Relaxed structures: NiSi

In NiSi, every Ni atom was replaced by Co, Pd, Ir or Pt. Each began in the structure of NiSi, and the atoms and the lattice relaxed within its symmetry.

IrSi (P213), held on the lattice of NiSi, relaxed in PBEsol (GPAW):
{"group": "P2_13", "cell": {"a": 4.477}, "sites": [["Ir", "4a", 0.1626, 0.1626, 0.1626], ["Si", "4a", 0.1569, 0.3431, 0.6569]]}
